Relaxed structures: Ti2Nb3Ge3

In Ti2Nb3Ge3, one Ti atom in 8 was replaced by Sc, V or Hf. All runs used one cell of 32 atoms, in which the atoms and the lattice relaxed.

Ti2Nb3Ge3 (P63/mcm), relaxed in r2SCAN+SOC:
{"group": "P6_3/mcm", "cell": {"a": 7.621, "c": 5.174}, "sites": [["Ge", "6g", 0, 0.3985, 0.25], ["Nb", "6g", 0, 0.2412, 0.75], ["Ti", "4d", "1/3", "2/3", 0]]}

Ti2Nb3Ge3 (P63/mcm), relaxed in HISS:
{"group": "P6_3/mcm", "cell": {"a": 7.579, "c": 5.126}, "sites": [["Ge", "6g", 0, 0.3978, 0.25], ["Nb", "6g", 0, 0.2438, 0.75], ["Ti", "4d", "1/3", "2/3", 0]]}

Sc substituting for Ti in Ti2Nb3Ge3 (P63/mcm), 1 in 8, relaxed in r2SCAN (doubtful: the cells may differ in a second way, such as a distortion that only some of them made, so their differences needn't come from the stated change):
{"group": "P312", "cell": {"a": 7.64, "c": 10.433}, "sites": [["Ge", "6l", 0.395, 0.0007, 0.3771], ["Ge", "6l", 0.4045, 0.0035, 0.8709], ["Nb", "6l", 0.0008, 0.2252, 0.1297], ["Nb", "6l", 0.2499, 0.0002, 0.6265], ["Sc", "1c", "1/3", "2/3", 0], ["Ti", "1d", "1/3", "2/3", 0.5], ["Ti", "1e", "2/3", "1/3", 0], ["Ti", "1f", "2/3", "1/3", 0.5], ["Ti", "2h", "1/3", "2/3", 0.2564], ["Ti", "2i", "2/3", "1/3", 0.2524]]}

Sc substituting for Ti in Ti2Nb3Ge3 (P63/mcm), 1 in 8, relaxed in PBEsol (doubtful: the cells may differ in a second way, such as a distortion that only some of them made, so their differences needn't come from the stated change):
{"group": "P312", "cell": {"a": 7.586, "c": 10.325}, "sites": [["Ge", "6l", 0.3962, 0.0005, 0.3765], ["Ge", "6l", 0.4025, 0.0034, 0.8713], ["Nb", "6l", 0.0008, 0.2318, 0.1264], ["Nb", "6l", 0.2463, 0.0003, 0.6258], ["Sc", "1c", "1/3", "2/3", 0], ["Ti", "1d", "1/3", "2/3", 0.5], ["Ti", "1e", "2/3", "1/3", 0], ["Ti", "1f", "2/3", "1/3", 0.5], ["Ti", "2h", "1/3", "2/3", 0.2559], ["Ti", "2i", "2/3", "1/3", 0.2522]]}

Sc substituting for Ti in Ti2Nb3Ge3 (P63/mcm), 1 in 8, relaxed in r2SCAN+SOC (doubtful: the cells may differ in a second way, such as a distortion that only some of them made, so their differences needn't come from the stated change):
{"group": "P312", "cell": {"a": 7.641, "c": 10.432}, "sites": [["Ge", "6l", 0.3949, 0.0007, 0.3772], ["Ge", "6l", 0.4045, 0.0035, 0.8709], ["Nb", "6l", 0.0007, 0.2252, 0.13], ["Nb", "6l", 0.2502, 0.0002, 0.6267], ["Sc", "1c", "1/3", "2/3", 0], ["Ti", "1d", "1/3", "2/3", 0.5], ["Ti", "1e", "2/3", "1/3", 0], ["Ti", "1f", "2/3", "1/3", 0.5], ["Ti", "2h", "1/3", "2/3", 0.2565], ["Ti", "2i", "2/3", "1/3", 0.2525]]}

Sc substituting for Ti in Ti2Nb3Ge3 (P63/mcm), 1 in 8, relaxed in HSE06 (doubtful: the cells may differ in a second way, such as a distortion that only some of them made, so their differences needn't come from the stated change):
{"group": "P312", "cell": {"a": 7.62, "c": 10.402}, "sites": [["Ge", "6l", 0.3943, 0.0008, 0.378], ["Ge", "6l", 0.4056, 0.0037, 0.8706], ["Nb", "6l", 0.0007, 0.222, 0.132], ["Nb", "6l", 0.2517, 0.0001, 0.6276], ["Sc", "1c", "1/3", "2/3", 0], ["Ti", "1d", "1/3", "2/3", 0.5], ["Ti", "1e", "2/3", "1/3", 0], ["Ti", "1f", "2/3", "1/3", 0.5], ["Ti", "2h", "1/3", "2/3", 0.257], ["Ti", "2i", "2/3", "1/3", 0.2525]]}

Sc substituting for Ti in Ti2Nb3Ge3 (P63/mcm), 1 in 8, relaxed in HISS (doubtful: the cells may differ in a second way, such as a distortion that only some of them made, so their differences needn't come from the stated change):
{"group": "P312", "cell": {"a": 7.597, "c": 10.37}, "sites": [["Ge", "6l", 0.3946, 0.001, 0.3782], ["Ge", "6l", 0.4057, 0.0036, 0.8703], ["Nb", "6l", 0.0001, 0.2515, 0.6273], ["Nb", "6l", 0.0008, 0.2229, 0.1322], ["Sc", "1c", "1/3", "2/3", 0], ["Ti", "1d", "1/3", "2/3", 0.5], ["Ti", "1e", "2/3", "1/3", 0], ["Ti", "1f", "2/3", "1/3", 0.5], ["Ti", "2h", "1/3", "2/3", 0.2571], ["Ti", "2i", "2/3", "1/3", 0.2523]]}

V substituting for Ti in Ti2Nb3Ge3 (P63/mcm), 1 in 8, relaxed in r2SCAN (doubtful: the cells may differ in a second way, such as a distortion that only some of them made, so their differences needn't come from the stated change):
{"group": "P312", "cell": {"a": 7.609, "c": 10.333}, "sites": [["Ge", "6l", 0.0006, 0.3957, 0.3752], ["Ge", "6l", 0.0028, 0.4054, 0.8783], ["Nb", "6l", 0.2287, 0.0014, 0.1268], ["Nb", "6l", 0.2495, 0, 0.627], ["Ti", "1d", "1/3", "2/3", 0.5], ["Ti", "1e", "2/3", "1/3", 0], ["Ti", "1f", "2/3", "1/3", 0.5], ["Ti", "2h", "1/3", "2/3", 0.2474], ["Ti", "2i", "2/3", "1/3", 0.2502], ["V", "1c", "1/3", "2/3", 0]]}

V substituting for Ti in Ti2Nb3Ge3 (P63/mcm), 1 in 8, relaxed in PBEsol (doubtful: the cells may differ in a second way, such as a distortion that only some of them made, so their differences needn't come from the stated change):
{"group": "P312", "cell": {"a": 7.552, "c": 10.248}, "sites": [["Ge", "6l", 0.0005, 0.3989, 0.3743], ["Ge", "6l", 0.0025, 0.4014, 0.8779], ["Nb", "6l", 0.0001, 0.2422, 0.625], ["Nb", "6l", 0.2393, 0.0013, 0.1256], ["Ti", "1d", "1/3", "2/3", 0.5], ["Ti", "1e", "2/3", "1/3", 0], ["Ti", "1f", "2/3", "1/3", 0.5], ["Ti", "2h", "1/3", "2/3", 0.2467], ["Ti", "2i", "2/3", "1/3", 0.2491], ["V", "1c", "1/3", "2/3", 0]]}

V substituting for Ti in Ti2Nb3Ge3 (P63/mcm), 1 in 8, relaxed in r2SCAN+SOC (doubtful: the cells may differ in a second way, such as a distortion that only some of them made, so their differences needn't come from the stated change):
{"group": "P312", "cell": {"a": 7.61, "c": 10.331}, "sites": [["Ge", "6l", 0.0006, 0.3955, 0.3754], ["Ge", "6l", 0.0028, 0.4057, 0.8782], ["Nb", "6l", 0.228, 0.0013, 0.1269], ["Nb", "6l", 0.2499, 0, 0.6272], ["Ti", "1d", "1/3", "2/3", 0.5], ["Ti", "1e", "2/3", "1/3", 0], ["Ti", "1f", "2/3", "1/3", 0.5], ["Ti", "2h", "1/3", "2/3", 0.2475], ["Ti", "2i", "2/3", "1/3", 0.2502], ["V", "1c", "1/3", "2/3", 0]]}

V substituting for Ti in Ti2Nb3Ge3 (P63/mcm), 1 in 8, relaxed in HSE06 (doubtful: the cells may differ in a second way, such as a distortion that only some of them made, so their differences needn't come from the stated change):
{"group": "P312", "cell": {"a": 7.593, "c": 10.284}, "sites": [["Ge", "6l", 0.0006, 0.3945, 0.3766], ["Ge", "6l", 0.0031, 0.4074, 0.8782], ["Nb", "6l", 0.223, 0.0013, 0.1278], ["Nb", "6l", 0.2524, 0.0002, 0.6285], ["Ti", "1d", "1/3", "2/3", 0.5], ["Ti", "1e", "2/3", "1/3", 0], ["Ti", "1f", "2/3", "1/3", 0.5], ["Ti", "2h", "1/3", "2/3", 0.2477], ["Ti", "2i", "2/3", "1/3", 0.2507], ["V", "1c", "1/3", "2/3", 0]]}

V substituting for Ti in Ti2Nb3Ge3 (P63/mcm), 1 in 8, relaxed in HISS (doubtful: the cells may differ in a second way, such as a distortion that only some of them made, so their differences needn't come from the stated change):
{"group": "P312", "cell": {"a": 7.57, "c": 10.248}, "sites": [["Ge", "6l", 0.0005, 0.3949, 0.3768], ["Ge", "6l", 0.0031, 0.4076, 0.8778], ["Nb", "6l", 0.2238, 0.0013, 0.1277], ["Nb", "6l", 0.252, 0.0004, 0.6281], ["Ti", "1d", "1/3", "2/3", 0.5], ["Ti", "1e", "2/3", "1/3", 0], ["Ti", "1f", "2/3", "1/3", 0.5], ["Ti", "2h", "1/3", "2/3", 0.2479], ["Ti", "2i", "2/3", "1/3", 0.2506], ["V", "1c", "1/3", "2/3", 0]]}

Hf substituting for Ti in Ti2Nb3Ge3 (P63/mcm), 1 in 8, relaxed in r2SCAN:
{"group": "P312", "cell": {"a": 7.642, "c": 10.409}, "sites": [["Ge", "6l", 0.398, 0.0007, 0.3754], ["Ge", "6l", 0.3985, 0.0043, 0.8704], ["Hf", "1c", "1/3", "2/3", 0], ["Nb", "6l", 0.0001, 0.2417, 0.6234], ["Nb", "6l", 0.0014, 0.2439, 0.123], ["Ti", "1d", "1/3", "2/3", 0.5], ["Ti", "1e", "2/3", "1/3", 0], ["Ti", "1f", "2/3", "1/3", 0.5], ["Ti", "2h", "1/3", "2/3", 0.2549], ["Ti", "2i", "2/3", "1/3", 0.2513]]}

Hf substituting for Ti in Ti2Nb3Ge3 (P63/mcm), 1 in 8, relaxed in PBEsol:
{"group": "P312", "cell": {"a": 7.59, "c": 10.325}, "sites": [["Ge", "6l", 0.3984, 0.0006, 0.3756], ["Ge", "6l", 0.3991, 0.0046, 0.8706], ["Hf", "1c", "1/3", "2/3", 0], ["Nb", "6l", 0, 0.2406, 0.6239], ["Nb", "6l", 0.0015, 0.2427, 0.1238], ["Ti", "1d", "1/3", "2/3", 0.5], ["Ti", "1e", "2/3", "1/3", 0], ["Ti", "1f", "2/3", "1/3", 0.5], ["Ti", "2h", "1/3", "2/3", 0.2547], ["Ti", "2i", "2/3", "1/3", 0.2515]]}

Hf substituting for Ti in Ti2Nb3Ge3 (P63/mcm), 1 in 8, relaxed in r2SCAN+SOC:
{"group": "P312", "cell": {"a": 7.642, "c": 10.405}, "sites": [["Ge", "6l", 0.398, 0.0007, 0.3753], ["Ge", "6l", 0.3987, 0.0043, 0.8704], ["Hf", "1c", "1/3", "2/3", 0], ["Nb", "6l", 0.0001, 0.2416, 0.6234], ["Nb", "6l", 0.0014, 0.2437, 0.1228], ["Ti", "1d", "1/3", "2/3", 0.5], ["Ti", "1e", "2/3", "1/3", 0], ["Ti", "1f", "2/3", "1/3", 0.5], ["Ti", "2h", "1/3", "2/3", 0.2549], ["Ti", "2i", "2/3", "1/3", 0.2513]]}

Hf substituting for Ti in Ti2Nb3Ge3 (P63/mcm), 1 in 8, relaxed in HSE06:
{"group": "P312", "cell": {"a": 7.627, "c": 10.346}, "sites": [["Ge", "6l", 0.3958, 0.001, 0.3754], ["Ge", "6l", 0.3985, 0.0046, 0.8703], ["Hf", "1c", "1/3", "2/3", 0], ["Nb", "6l", 0.0004, 0.2474, 0.6239], ["Nb", "6l", 0.0014, 0.2442, 0.1231], ["Ti", "1d", "1/3", "2/3", 0.5], ["Ti", "1e", "2/3", "1/3", 0], ["Ti", "1f", "2/3", "1/3", 0.5], ["Ti", "2h", "1/3", "2/3", 0.2558], ["Ti", "2i", "2/3", "1/3", 0.2514]]}

Hf substituting for Ti in Ti2Nb3Ge3 (P63/mcm), 1 in 8, relaxed in HISS:
{"group": "P312", "cell": {"a": 7.601, "c": 10.312}, "sites": [["Ge", "6l", 0.3966, 0.0011, 0.3757], ["Ge", "6l", 0.3995, 0.0046, 0.8704], ["Hf", "1c", "1/3", "2/3", 0], ["Nb", "6l", 0.0006, 0.2467, 0.6243], ["Nb", "6l", 0.0015, 0.2429, 0.1235], ["Ti", "1d", "1/3", "2/3", 0.5], ["Ti", "1e", "2/3", "1/3", 0], ["Ti", "1f", "2/3", "1/3", 0.5], ["Ti", "2h", "1/3", "2/3", 0.2559], ["Ti", "2i", "2/3", "1/3", 0.2513]]}
